Relaxed structures: SiC

In SiC, one Si atom in 16 (site 1 of 2) was replaced by Al, Ga or Sb. All runs used one cell of 32 atoms, in which the atoms and the lattice relaxed.

Al substituting for Si (site 1 of 2) in SiC (P63mc), 1 in 16, relaxed in r2SCAN+D3(BJ)-ATM:
{"group": "P3m1", "cell": {"a": 6.154, "c": 10.111}, "sites": [["Al", "1a", 0, 0, 0.9348], ["C", "1a", 0, 0, 0.7412], ["C", "1b", "1/3", "2/3", 0.2529], ["C", "1c", "2/3", "1/3", 0.0006], ["C", "1c", "2/3", "1/3", 0.501], ["C", "3d", 0.0004, 0.5002, 0.7499], ["C", "3d", 0.1673, 0.3345, 0.4997], ["C", "3d", 0.173, 0.3459, 0.0044], ["C", "3d", 0.3337, 0.1668, 0.2502], ["Si", "1b", "1/3", "2/3", 0.438], ["Si", "1c", "2/3", "1/3", 0.1876], ["Si", "1c", "2/3", "1/3", 0.6883], ["Si", "3d", 0.0016, 0.5008, 0.9376], ["Si", "3d", 0.166, 0.3319, 0.6866], ["Si", "3d", 0.1675, 0.3351, 0.1881], ["Si", "3d", 0.3334, 0.1667, 0.438]]}

Ga substituting for Si (site 1 of 2) in SiC (P63mc), 1 in 16, relaxed in r2SCAN:
{"group": "P3m1", "cell": {"a": 6.17, "c": 10.149}, "sites": [["C", "1a", 0, 0, 0.7398], ["C", "1b", "1/3", "2/3", 0.2534], ["C", "1c", "2/3", "1/3", 0.0007], ["C", "1c", "2/3", "1/3", 0.5009], ["C", "3d", 0.0003, 0.5002, 0.7499], ["C", "3d", 0.1673, 0.3346, 0.4996], ["C", "3d", 0.1746, 0.3491, 0.0054], ["C", "3d", 0.3337, 0.1669, 0.2502], ["Ga", "1a", 0, 0, 0.9343], ["Si", "1b", "1/3", "2/3", 0.438], ["Si", "1c", "2/3", "1/3", 0.1877], ["Si", "1c", "2/3", "1/3", 0.688], ["Si", "3d", 0.0008, 0.5004, 0.9372], ["Si", "3d", 0.1663, 0.3326, 0.686], ["Si", "3d", 0.1677, 0.3355, 0.1889], ["Si", "3d", 0.3335, 0.1667, 0.4379]]}

Ga substituting for Si (site 1 of 2) in SiC (P63mc), 1 in 16, relaxed in r2SCAN+D3(BJ)-ATM:
{"group": "P3m1", "cell": {"a": 6.155, "c": 10.125}, "sites": [["C", "1a", 0, 0, 0.7398], ["C", "1b", "1/3", "2/3", 0.2535], ["C", "1c", "2/3", "1/3", 0.0007], ["C", "1c", "2/3", "1/3", 0.5009], ["C", "3d", 0.0003, 0.5002, 0.7499], ["C", "3d", 0.1673, 0.3346, 0.4996], ["C", "3d", 0.1745, 0.3491, 0.0054], ["C", "3d", 0.3337, 0.1669, 0.2502], ["Ga", "1a", 0, 0, 0.9343], ["Si", "1b", "1/3", "2/3", 0.438], ["Si", "1c", "2/3", "1/3", 0.1877], ["Si", "1c", "2/3", "1/3", 0.688], ["Si", "3d", 0.0008, 0.5004, 0.9371], ["Si", "3d", 0.1663, 0.3327, 0.686], ["Si", "3d", 0.1677, 0.3355, 0.189], ["Si", "3d", 0.3335, 0.1667, 0.4379]]}

Sb substituting for Si (site 1 of 2) in SiC (P63mc), 1 in 16, relaxed in r2SCAN:
{"group": "P3m1", "cell": {"a": 6.222, "c": 10.157}, "sites": [["C", "1a", 0, 0, 0.7334], ["C", "1b", "1/3", "2/3", 0.2538], ["C", "1c", "2/3", "1/3", 0.0003], ["C", "1c", "2/3", "1/3", 0.5005], ["C", "3d", 0.0004, 0.5002, 0.7499], ["C", "3d", 0.1672, 0.3344, 0.4983], ["C", "3d", 0.1794, 0.3587, 0.0068], ["C", "3d", 0.3337, 0.1669, 0.2497], ["Sb", "1a", 0, 0, 0.938], ["Si", "1b", "1/3", "2/3", 0.4381], ["Si", "1c", "2/3", "1/3", 0.1878], ["Si", "1c", "2/3", "1/3", 0.6875], ["Si", "3d", 0.1685, 0.337, 0.1931], ["Si", "3d", 0.1696, 0.3392, 0.683], ["Si", "3d", 0.3338, 0.1669, 0.4375], ["Si", "3d", 0.5005, 0.0009, 0.9379]]}

Sb substituting for Si (site 1 of 2) in SiC (P63mc), 1 in 16, relaxed in PBE:
{"group": "P3m1", "cell": {"a": 6.257, "c": 10.207}, "sites": [["C", "1a", 0, 0, 0.733], ["C", "1b", "1/3", "2/3", 0.2539], ["C", "1c", "2/3", "1/3", 0.0003], ["C", "1c", "2/3", "1/3", 0.5005], ["C", "3d", 0.0003, 0.5002, 0.7499], ["C", "3d", 0.1672, 0.3344, 0.4981], ["C", "3d", 0.1797, 0.3594, 0.0069], ["C", "3d", 0.3338, 0.1669, 0.2497], ["Sb", "1a", 0, 0, 0.938], ["Si", "1b", "1/3", "2/3", 0.4383], ["Si", "1c", "2/3", "1/3", 0.1879], ["Si", "1c", "2/3", "1/3", 0.6876], ["Si", "3d", 0.1685, 0.337, 0.1933], ["Si", "3d", 0.1697, 0.3393, 0.683], ["Si", "3d", 0.3338, 0.1669, 0.4376], ["Si", "3d", 0.5005, 0.0011, 0.9377]]}

Sb substituting for Si (site 1 of 2) in SiC (P63mc), 1 in 16, relaxed in r2SCAN+D3(BJ)-ATM:
{"group": "P3m1", "cell": {"a": 6.207, "c": 10.132}, "sites": [["C", "1a", 0, 0, 0.7334], ["C", "1b", "1/3", "2/3", 0.2538], ["C", "1c", "2/3", "1/3", 0.0003], ["C", "1c", "2/3", "1/3", 0.5005], ["C", "3d", 0.0004, 0.5002, 0.7499], ["C", "3d", 0.1672, 0.3344, 0.4983], ["C", "3d", 0.1794, 0.3588, 0.0068], ["C", "3d", 0.3338, 0.1669, 0.2497], ["Sb", "1a", 0, 0, 0.938], ["Si", "1b", "1/3", "2/3", 0.4381], ["Si", "1c", "2/3", "1/3", 0.1878], ["Si", "1c", "2/3", "1/3", 0.6875], ["Si", "3d", 0.1685, 0.337, 0.1931], ["Si", "3d", 0.1696, 0.3392, 0.683], ["Si", "3d", 0.3338, 0.1669, 0.4375], ["Si", "3d", 0.5005, 0.001, 0.9379]]}
